Relaxed structures: VRh6Ga

One point defect at a time was put into VRh6Ga: Rh vacancy (next to 8 Rh and 4 V); Rh vacancy (next to 2 Ga, 8 Rh and 2 V). The perfect cell has 32 atoms. Its lattice was held, and the atoms relaxed.

VRh6Ga (P4/mmm), relaxed in r2SCAN+SOC:
{"group": "P4/mmm", "cell": {"a": 3.795, "c": 7.563}, "sites": [["Ga", "1b", 0, 0, 0.5], ["Rh", "1c", 0.5, 0.5, 0], ["Rh", "1d", 0.5, 0.5, 0.5], ["Rh", "4i", 0, 0.5, 0.2435], ["V", "1a", 0, 0, 0]]}

A neutral Rh vacancy (next to 8 Rh and 4 V) in VRh6Ga (P4/mmm), 32-atom cell, relaxed in r2SCAN:
{"group": "I4/mmm", "cell": {"a": 7.588, "c": 15.127}, "sites": [["Ga", "8f", 0.25, 0.25, 0.25], ["Rh", "2b", 0, 0, 0.5], ["Rh", "4c", 0, 0.5, 0], ["Rh", "4d", 0, 0.5, 0.25], ["Rh", "4e", 0, 0, 0.2477], ["Rh", "16n", 0, 0.2445, 0.1176], ["Rh", "16n", 0, 0.2504, 0.3774], ["V", "8h", 0.2495, 0.2495, 0]]}

A neutral Rh vacancy (next to 8 Rh and 4 V) in VRh6Ga (P4/mmm), 32-atom cell, relaxed in PBEsol:
{"group": "I4/mmm", "cell": {"a": 7.55, "c": 15.064}, "sites": [["Ga", "8f", 0.25, 0.25, 0.25], ["Rh", "2a", 0, 0, 0], ["Rh", "4c", 0, 0.5, 0], ["Rh", "4d", 0, 0.5, 0.25], ["Rh", "4e", 0, 0, 0.2521], ["Rh", "16n", 0, 0.2446, 0.3821], ["Rh", "16n", 0, 0.2504, 0.1224], ["V", "8h", 0.2499, 0.2499, 0.5]]}

A neutral Rh vacancy (next to 8 Rh and 4 V) in VRh6Ga (P4/mmm), 32-atom cell, relaxed in r2SCAN+SOC:
{"group": "I4/mmm", "cell": {"a": 7.59, "c": 15.127}, "sites": [["Ga", "8f", 0.25, 0.25, 0.25], ["Rh", "2a", 0, 0, 0], ["Rh", "4c", 0, 0.5, 0], ["Rh", "4d", 0, 0.5, 0.25], ["Rh", "4e", 0, 0, 0.2524], ["Rh", "16n", 0, 0.2445, 0.3824], ["Rh", "16n", 0, 0.2504, 0.1227], ["V", "8h", 0.2497, 0.2497, 0.5]]}

A neutral Rh vacancy (next to 2 Ga, 8 Rh and 2 V) in VRh6Ga (P4/mmm), 32-atom cell, relaxed in r2SCAN:
{"group": "Imm2", "cell": {"a": 7.588, "b": 7.588, "c": 15.127}, "sites": [["Ga", "4c", 0.2482, 0, 0.0002], ["Ga", "4c", 0.2488, 0, 0.4988], ["Rh", "2a", 0, 0, 0.1289], ["Rh", "2a", 0, 0, 0.6276], ["Rh", "2a", 0, 0, 0.8713], ["Rh", "2b", 0, 0.5, 0.1312], ["Rh", "2b", 0, 0.5, 0.3711], ["Rh", "2b", 0, 0.5, 0.626], ["Rh", "2b", 0, 0.5, 0.8716], ["Rh", "4d", 0, 0.2435, 0.2525], ["Rh", "4d", 0, 0.2446, 0.497], ["Rh", "4d", 0, 0.2509, 0.7492], ["Rh", "4d", 0, 0.2515, 0.0012], ["Rh", "8e", 0.2482, 0.248, 0.3726], ["Rh", "8e", 0.2496, 0.2506, 0.1292], ["V", "4c", 0.2467, 0.5, 0.7485], ["V", "4c", 0.2495, 0, 0.7493]]}

A neutral Rh vacancy (next to 2 Ga, 8 Rh and 2 V) in VRh6Ga (P4/mmm), 32-atom cell, relaxed in PBEsol:
{"group": "Imm2", "cell": {"a": 7.55, "b": 7.55, "c": 15.064}, "sites": [["Ga", "4c", 0.2479, 0.5, 0.4984], ["Ga", "4c", 0.2482, 0.5, 0.0001], ["Rh", "2a", 0, 0, 0.1309], ["Rh", "2a", 0, 0, 0.3712], ["Rh", "2a", 0, 0, 0.6266], ["Rh", "2a", 0, 0, 0.8716], ["Rh", "2b", 0, 0.5, 0.1289], ["Rh", "2b", 0, 0.5, 0.6276], ["Rh", "2b", 0, 0.5, 0.8714], ["Rh", "4d", 0, 0.2484, 0.001], ["Rh", "4d", 0, 0.2494, 0.7494], ["Rh", "4d", 0, 0.2545, 0.4974], ["Rh", "4d", 0, 0.2553, 0.2522], ["Rh", "8e", 0.248, 0.2522, 0.3726], ["Rh", "8e", 0.2496, 0.2494, 0.1291], ["V", "4c", 0.247, 0, 0.7488], ["V", "4c", 0.2495, 0.5, 0.7494]]}

A neutral Rh vacancy (next to 2 Ga, 8 Rh and 2 V) in VRh6Ga (P4/mmm), 32-atom cell, relaxed in r2SCAN+SOC:
{"group": "Imm2", "cell": {"a": 7.59, "b": 7.59, "c": 15.127}, "sites": [["Ga", "4c", 0.2481, 0, 0.0002], ["Ga", "4c", 0.2488, 0, 0.4988], ["Rh", "2a", 0, 0, 0.1288], ["Rh", "2a", 0, 0, 0.6275], ["Rh", "2a", 0, 0, 0.8713], ["Rh", "2b", 0, 0.5, 0.1313], ["Rh", "2b", 0, 0.5, 0.371], ["Rh", "2b", 0, 0.5, 0.626], ["Rh", "2b", 0, 0.5, 0.8716], ["Rh", "4d", 0, 0.2434, 0.2525], ["Rh", "4d", 0, 0.2448, 0.497], ["Rh", "4d", 0, 0.2508, 0.7493], ["Rh", "4d", 0, 0.2517, 0.0012], ["Rh", "8e", 0.2482, 0.248, 0.3726], ["Rh", "8e", 0.2496, 0.2506, 0.1292], ["V", "4c", 0.2467, 0.5, 0.7485], ["V", "4c", 0.2494, 0, 0.7493]]}
